Relaxed structures: SnSi7C8

One point defect at a time was put into SnSi7C8: C vacancy (site 3 of 4); Si vacancy (site 4 of 4); C interstitial. The perfect cell has 48 atoms. Its lattice was held, and the atoms relaxed.

SnSi7C8 (C2), relaxed in r2SCAN+D3(BJ):
{"group": "C2", "cell": {"a": 9.879, "b": 4.427, "c": 8.854, "beta": 116.6}, "sites": [["C", "4c", 0.1226, 0.3683, 0.4359], ["C", "4c", 0.1243, 0.8737, 0.6843], ["C", "4c", 0.1351, 0.8507, 0.208], ["C", "4c", 0.1369, 0.4077, 0.9312], ["Si", "2b", 0, 0.1224, 0.5], ["Si", "4c", 0.0005, 0.625, 0.7432], ["Si", "4c", 0.247, 0.1293, 0.8695], ["Si", "4c", 0.2472, 0.6206, 0.6194], ["Sn", "2a", 0, 0.127, 0]]}

A neutral C vacancy (site 3 of 4) in SnSi7C8 (C2), 48-atom cell, spin-polarized, relaxed in r2SCAN+D3(BJ) (doubtful: the run may have ended in a false, metastable or unconverged electronic or spin state):
47
Lattice="4.9394 -6.6411 -0.004 -4.9394 -6.6411 0.004 3.9579 0 -7.9203" pbc="T T T"
Sn 3.962 -12.708 -7.887
C 2.334 -7.053 -7.375
C 7.257 -4.826 -7.363
C 2.36 -2.626 -7.379
Si 0.997 -8.265 -6.859
Si 5.933 -6.074 -6.907
Si 1.009 -3.842 -6.896
C 4.466 -9.509 -6.282
C 4.474 -5.087 -6.28
C -0.457 -7.286 -6.209
Si 2.916 -10.477 -5.877
Si 2.938 -6.082 -5.888
Si 2.945 -1.662 -5.881
C 1.459 -9.354 -5.364
C 6.421 -7.207 -5.435
C 1.491 -4.963 -5.44
Si 4.952 -8.326 -4.912
Si -0.001 -6.018 -4.869
Si 4.944 -3.886 -4.904
C 3.405 -11.617 -4.48
C 3.469 -7.209 -4.467
C 3.422 -2.821 -4.485
Si 1.971 -12.738 -3.971
Si 1.972 -3.889 -3.965
Si 2.021 -8.264 -3.854
C 0.52 -11.645 -3.454
C 0.506 -2.802 -3.447
Si -1.063 -8.376 -3.012
Si 3.966 -6.095 -3.011
Si -0.991 -3.911 -3.018
C 2.501 -9.437 -2.462
C -2.496 -7.206 -2.499
C 2.497 -4.978 -2.517
Si 1.074 -6.167 -2.191
Si 1.024 -10.521 -2.029
Si 1.005 -1.666 -2.022
C -0.488 -5.167 -1.709
C -0.519 -9.538 -1.637
C 4.428 -7.29 -1.632
Si 2.968 -8.284 -1.023
Si -1.981 -6.087 -1.043
Si 2.946 -3.861 -1.028
C 1.623 -7.062 -0.589
C -3.304 -4.842 -0.542
C 1.617 -2.624 -0.53
Sn 0 -8.289 -0.014
Sn 0.003 -3.91 -0.038

A neutral Si vacancy (site 4 of 4) in SnSi7C8 (C2), 48-atom cell, spin-polarized, relaxed in r2SCAN:
{"group": "C2", "cell": {"a": 9.908, "b": 13.325, "c": 8.883, "beta": 116.58}, "sites": [["C", "4c", 0.1216, 0.1237, 0.4354], ["C", "4c", 0.123, 0.7891, 0.4368], ["C", "4c", 0.1232, 0.9581, 0.6837], ["C", "4c", 0.1252, 0.6253, 0.6848], ["C", "4c", 0.1336, 0.6154, 0.2078], ["C", "4c", 0.1338, 0.4653, 0.4295], ["C", "4c", 0.1344, 0.8027, 0.9283], ["C", "4c", 0.1347, 0.2839, 0.2071], ["C", "4c", 0.1352, 0.9507, 0.2082], ["C", "4c", 0.1373, 0.1358, 0.9317], ["C", "4c", 0.1386, 0.4686, 0.9325], ["C", "4c", 0.1408, 0.2822, 0.7064], ["Si", "2b", 0, 0.0413, 0.5], ["Si", "2b", 0, 0.7074, 0.5], ["Si", "4c", 0.0003, 0.209, 0.2573], ["Si", "4c", 0.0012, 0.875, 0.2586], ["Si", "4c", 0.0053, 0.5409, 0.7446], ["Si", "4c", 0.2467, 0.0428, 0.8687], ["Si", "4c", 0.2469, 0.7104, 0.8698], ["Si", "4c", 0.2476, 0.541, 0.6208], ["Si", "4c", 0.2481, 0.8724, 0.6192], ["Si", "4c", 0.2484, 0.2061, 0.6193], ["Si", "4c", 0.2491, 0.3766, 0.8711], ["Sn", "2a", 0, 0.0424, 0], ["Sn", "2a", 0, 0.3762, 0], ["Sn", "2a", 0, 0.7088, 0]]}

A neutral Si vacancy (site 4 of 4) in SnSi7C8 (C2), 48-atom cell, spin-polarized, relaxed in PBEsol:
{"group": "C2", "cell": {"a": 9.908, "b": 13.322, "c": 8.876, "beta": 116.57}, "sites": [["C", "4c", 0.1216, 0.1235, 0.4353], ["C", "4c", 0.1227, 0.9579, 0.6839], ["C", "4c", 0.1227, 0.789, 0.4368], ["C", "4c", 0.1252, 0.6248, 0.6844], ["C", "4c", 0.1343, 0.6159, 0.2087], ["C", "4c", 0.1346, 0.8026, 0.9288], ["C", "4c", 0.135, 0.4643, 0.4288], ["C", "4c", 0.1351, 0.2837, 0.207], ["C", "4c", 0.1351, 0.9508, 0.2079], ["C", "4c", 0.1374, 0.1361, 0.9312], ["C", "4c", 0.1386, 0.4688, 0.9331], ["C", "4c", 0.1388, 0.2833, 0.7035], ["Si", "2b", 0, 0.0412, 0.5], ["Si", "2b", 0, 0.7072, 0.5], ["Si", "4c", 0.0008, 0.2095, 0.2585], ["Si", "4c", 0.0013, 0.875, 0.2583], ["Si", "4c", 0.005, 0.5405, 0.744], ["Si", "4c", 0.2462, 0.0428, 0.8679], ["Si", "4c", 0.2466, 0.71, 0.8697], ["Si", "4c", 0.2469, 0.8725, 0.6196], ["Si", "4c", 0.2475, 0.2068, 0.6182], ["Si", "4c", 0.2478, 0.5407, 0.6202], ["Si", "4c", 0.2483, 0.3766, 0.8702], ["Sn", "2a", 0, 0.0427, 0], ["Sn", "2a", 0, 0.3759, 0], ["Sn", "2a", 0, 0.7086, 0]]}

A neutral Si vacancy (site 4 of 4) in SnSi7C8 (C2), 48-atom cell, spin-polarized, relaxed in r2SCAN+D3(BJ):
{"group": "C2", "cell": {"a": 9.879, "b": 13.282, "c": 8.854, "beta": 116.6}, "sites": [["C", "4c", 0.1217, 0.1236, 0.4354], ["C", "4c", 0.1229, 0.789, 0.4368], ["C", "4c", 0.1234, 0.958, 0.6836], ["C", "4c", 0.1253, 0.6253, 0.6849], ["C", "4c", 0.133, 0.4649, 0.4299], ["C", "4c", 0.1337, 0.6154, 0.2081], ["C", "4c", 0.1346, 0.8027, 0.9286], ["C", "4c", 0.1347, 0.2839, 0.2071], ["C", "4c", 0.1351, 0.9507, 0.2082], ["C", "4c", 0.1373, 0.1359, 0.9314], ["C", "4c", 0.1387, 0.4687, 0.9326], ["C", "4c", 0.1401, 0.2826, 0.7052], ["Si", "2b", 0, 0.0412, 0.5], ["Si", "2b", 0, 0.7074, 0.5], ["Si", "4c", 0.0004, 0.2091, 0.2577], ["Si", "4c", 0.001, 0.875, 0.2585], ["Si", "4c", 0.0055, 0.5409, 0.7444], ["Si", "4c", 0.2467, 0.0428, 0.8686], ["Si", "4c", 0.2469, 0.7104, 0.8698], ["Si", "4c", 0.2475, 0.5409, 0.6208], ["Si", "4c", 0.2482, 0.8723, 0.619], ["Si", "4c", 0.2483, 0.2062, 0.619], ["Si", "4c", 0.2489, 0.3766, 0.8708], ["Sn", "2a", 0, 0.0425, 0], ["Sn", "2a", 0, 0.3762, 0], ["Sn", "2a", 0, 0.7087, 0]]}

A neutral C interstitial in SnSi7C8 (C2), 48-atom cell, relaxed in r2SCAN:
49
Lattice="4.954 -6.6625 -0.0036 -4.954 -6.6625 0.0036 3.9689 0 -7.9475" pbc="T T T"
Sn 4.024 -3.889 -7.934
C 2.451 -10.76 -7.749
C 2.362 -7.091 -7.411
C 2.379 -2.634 -7.425
C 2.365 -11.825 -6.919
Si 1.05 -8.333 -6.915
Si 1.034 -3.857 -6.931
Si 5.896 -6.282 -6.836
C 4.547 -9.557 -6.26
C -0.444 -7.332 -6.285
C 4.515 -5.133 -6.291
Si 2.965 -6.124 -5.924
Si 2.961 -1.681 -5.924
Si 3.006 -10.539 -5.788
C 1.51 -5.001 -5.499
C 1.505 -9.444 -5.413
C 6.444 -7.303 -5.372
Si 4.985 -8.38 -4.889
Si 0.047 -6.095 -4.927
Si 4.995 -3.917 -4.932
C 3.478 -7.257 -4.497
C 3.476 -2.808 -4.527
C -1.423 -5.012 -4.372
Si 1.982 -3.89 -4.057
Si 2.022 -12.772 -3.974
Si 2.007 -8.33 -3.972
C 0.542 -11.694 -3.484
C 0.564 -7.2 -3.5
C 0.531 -2.815 -3.443
Si -0.947 -8.272 -3.123
Si 3.972 -6.11 -3.069
Si -0.948 -3.911 -2.96
C 2.474 -5 -2.626
C 2.521 -9.44 -2.512
C -2.449 -7.209 -2.519
Si 1.05 -10.534 -2.092
Si 1.015 -1.623 -2.074
Si 1.038 -6.103 -2.034
C -0.439 -9.447 -1.833
C 4.419 -7.286 -1.678
C -0.484 -5.108 -1.603
Si 2.953 -3.671 -1.418
Si 2.968 -8.311 -1.047
Si -1.966 -6.091 -1.036
C 1.619 -11.498 -0.57
C 1.616 -7.107 -0.551
C 1.607 -2.578 -0.599
Sn 0.052 -12.806 -0.01
Sn -0.04 -8.423 -0.012

A neutral C interstitial in SnSi7C8 (C2), 48-atom cell, relaxed in PBEsol:
49
Lattice="4.9539 -6.6612 -0.0023 -4.9539 -6.6612 0.0023 3.9668 0 -7.94" pbc="T T T"
Sn 4.021 -3.888 -7.924
C 2.44 -10.744 -7.743
C 2.36 -7.09 -7.405
C 2.376 -2.634 -7.42
C 2.362 -11.814 -6.914
Si 1.053 -8.338 -6.909
Si 1.033 -3.858 -6.927
Si 5.892 -6.284 -6.829
C 4.545 -9.556 -6.254
C -0.444 -7.333 -6.279
C 4.514 -5.132 -6.283
Si 2.964 -6.124 -5.918
Si 2.959 -1.68 -5.92
Si 3.008 -10.532 -5.766
C 1.507 -5.001 -5.498
C 1.503 -9.443 -5.404
C 6.445 -7.301 -5.364
Si 4.984 -8.377 -4.882
Si 0.048 -6.093 -4.926
Si 4.994 -3.915 -4.923
C 3.478 -7.258 -4.493
C 3.475 -2.809 -4.522
C -1.421 -5.015 -4.365
Si 1.978 -3.889 -4.058
Si 2.021 -12.769 -3.973
Si 2.006 -8.328 -3.965
C 0.542 -11.694 -3.481
C 0.564 -7.197 -3.498
C 0.531 -2.817 -3.438
Si -0.949 -8.265 -3.126
Si 3.971 -6.108 -3.068
Si -0.947 -3.909 -2.952
C 2.471 -5.004 -2.628
C 2.523 -9.44 -2.51
C -2.448 -7.208 -2.518
Si 1.052 -10.534 -2.091
Si 1.014 -1.621 -2.073
Si 1.037 -6.103 -2.033
C -0.435 -9.444 -1.835
C 4.416 -7.284 -1.676
C -0.484 -5.108 -1.598
Si 2.948 -3.666 -1.43
Si 2.967 -8.31 -1.046
Si -1.968 -6.093 -1.035
C 1.618 -11.497 -0.57
C 1.615 -7.107 -0.55
C 1.606 -2.578 -0.597
Sn 0.05 -12.804 -0.009
Sn -0.042 -8.423 -0.012

A neutral C interstitial in SnSi7C8 (C2), 48-atom cell, relaxed in r2SCAN+D3(BJ):
49
Lattice="4.9394 -6.6411 -0.004 -4.9394 -6.6411 0.004 3.9579 0 -7.9203" pbc="T T T"
Sn 4.013 -3.876 -7.906
C 2.444 -10.724 -7.719
C 2.355 -7.069 -7.385
C 2.372 -2.626 -7.4
C 2.358 -11.79 -6.894
Si 1.047 -8.306 -6.891
Si 1.032 -3.845 -6.907
Si 5.878 -6.263 -6.813
C -0.443 -7.308 -6.263
C 4.501 -5.117 -6.269
C 4.535 -9.526 -6.239
Si 2.956 -6.105 -5.904
Si 2.952 -1.675 -5.904
Si 2.997 -10.504 -5.769
C 1.505 -4.985 -5.48
C 1.5 -9.414 -5.394
C 6.425 -7.28 -5.353
Si 4.97 -8.353 -4.872
Si 0.047 -6.074 -4.911
Si 4.981 -3.904 -4.914
C 3.468 -7.234 -4.482
C 3.466 -2.8 -4.512
C -1.418 -4.996 -4.357
Si 2.016 -12.73 -3.962
Si 2.002 -8.303 -3.958
Si 1.976 -3.878 -4.044
C 0.541 -11.657 -3.472
C 0.563 -7.176 -3.488
C 0.53 -2.807 -3.43
Si -0.944 -8.244 -3.113
Si 3.961 -6.09 -3.06
Si -0.944 -3.898 -2.949
C 2.467 -4.985 -2.616
C 2.515 -9.41 -2.504
C -2.44 -7.185 -2.51
Si 1.048 -10.5 -2.085
Si 1.012 -1.617 -2.067
Si 1.036 -6.084 -2.027
C -0.436 -9.416 -1.827
C 4.406 -7.263 -1.673
C -0.482 -5.092 -1.597
Si 2.944 -3.658 -1.415
Si 2.96 -8.284 -1.044
Si -1.96 -6.072 -1.032
C 1.615 -11.461 -0.569
C 1.603 -2.569 -0.596
C 1.611 -7.085 -0.55
Sn 0.05 -12.764 -0.01
Sn -0.04 -8.395 -0.012
